Relaxed structures: TaWCo6

A uniaxial stress strained TaWCo6 along [0001]. Positive strain is tensile. The atoms and the rest of the lattice relaxed, so that the only stress is the imposed one.

TaWCo6 (P-6m2), -1% uniaxial strain along [0001], relaxed in PBEsol (VASP):
{"group": "P-6m2", "cell": {"a": 5.081, "c": 4.025}, "sites": [["Co", "3j", 0.3152, 0.1576, 0], ["Co", "3k", 0.161, 0.322, 0.5], ["Ta", "1f", "2/3", "1/3", 0.5], ["W", "1c", "1/3", "2/3", 0]]}

TaWCo6 (P-6m2), -2% uniaxial strain along [0001], relaxed in PBEsol (VASP):
{"group": "P-6m2", "cell": {"a": 5.095, "c": 3.985}, "sites": [["Co", "3j", 0.3148, 0.1574, 0], ["Co", "3k", 0.1609, 0.3218, 0.5], ["Ta", "1f", "2/3", "1/3", 0.5], ["W", "1c", "1/3", "2/3", 0]]}

TaWCo6 (P-6m2), -3% uniaxial strain along [0001], relaxed in PBEsol (VASP):
{"group": "P-6m2", "cell": {"a": 5.11, "c": 3.944}, "sites": [["Co", "3j", 0.3143, 0.1571, 0], ["Co", "3k", 0.1608, 0.3216, 0.5], ["Ta", "1f", "2/3", "1/3", 0.5], ["W", "1c", "1/3", "2/3", 0]]}

TaWCo6 (P-6m2), -3% uniaxial strain along [0001], other dimensions held, relaxed in PBEsol (VASP):
{"group": "P-6m2", "cell": {"a": 5.069, "c": 3.944}, "sites": [["Co", "3j", 0.3148, 0.1574, 0], ["Co", "3k", 0.1608, 0.3215, 0.5], ["Ta", "1f", "2/3", "1/3", 0.5], ["W", "1c", "1/3", "2/3", 0]]}
